Relaxed structures: MnNi3

One point defect at a time was put into MnNi3: Ni-on-Mn antisite; C interstitial. The perfect cell has 32 atoms. Its lattice was held, and the atoms relaxed.

A neutral Ni-on-Mn antisite in MnNi3 (Pm-3m), 32-atom cell, spin-polarized, relaxed in PBE (VASP):
{"group": "Pm-3m", "cell": {"a": 7.132}, "sites": [["Mn", "1b", 0.5, 0.5, 0.5], ["Mn", "3c", 0, 0.5, 0.5], ["Mn", "3d", 0, 0, 0.5], ["Ni", "1a", 0, 0, 0], ["Ni", "12i", 0, 0.2476, 0.2476], ["Ni", "12j", 0.2497, 0.2497, 0.5]]}
